Relaxed structures: NbMoSe4

One point defect at a time was put into NbMoSe4: Se vacancy (next to 3 Nb); Nb-on-Mo antisite. The perfect cell has 24 atoms. Its lattice was held, and the atoms relaxed.

A neutral Se vacancy (next to 3 Nb) in NbMoSe4 (P-6m2), 24-atom cell, relaxed in PBE+D3(BJ) (GPAW):
{"group": "P3m1", "cell": {"a": 6.693, "c": 12.577}, "sites": [["Mo", "1a", 0, 0, 0.5003], ["Mo", "3d", 0.5001, 0.0001, 0.5006], ["Nb", "1b", "1/3", "2/3", 0.997], ["Nb", "3d", 0.3636, 0.1818, 0.997], ["Se", "1a", 0, 0, 0.8872], ["Se", "1b", "1/3", "2/3", 0.3696], ["Se", "1b", "1/3", "2/3", 0.631], ["Se", "3d", 0.0027, 0.5014, 0.1366], ["Se", "3d", 0.3323, 0.1661, 0.6314], ["Se", "3d", 0.3332, 0.1666, 0.3693], ["Se", "3d", 0.5003, 0.0006, 0.8581]]}

A neutral Nb-on-Mo antisite in NbMoSe4 (P-6m2), 24-atom cell, relaxed in PBE+D3(BJ) (GPAW):
{"group": "P-6m2", "cell": {"a": 6.693, "c": 12.577}, "sites": [["Mo", "3k", 0.5007, 0.0014, 0.5], ["Nb", "1b", 0, 0, 0.5], ["Nb", "1c", "1/3", "2/3", 0], ["Nb", "3j", 0.3332, 0.1666, 0], ["Se", "2g", 0, 0, 0.1357], ["Se", "2h", "1/3", "2/3", 0.37], ["Se", "6n", 0.3376, 0.1688, 0.3677], ["Se", "6n", 0.5, 0, 0.1358]]}
